Relaxed structures: GaAlP2

In GaAlP2, every Al atom was replaced by B or In. Each began in the structure of GaAlP2, and the atoms and the lattice relaxed within its symmetry.

GaAlP2 (P3m1), relaxed in LDA (GPAW):
{"group": "P3m1", "cell": {"a": 3.834, "c": 6.311}, "sites": [["Al", "1b", "1/3", "2/3", 0.9994], ["Ga", "1c", "2/3", "1/3", 0.5013], ["P", "1b", "1/3", "2/3", 0.3736], ["P", "1c", "2/3", "1/3", 0.8758]]}
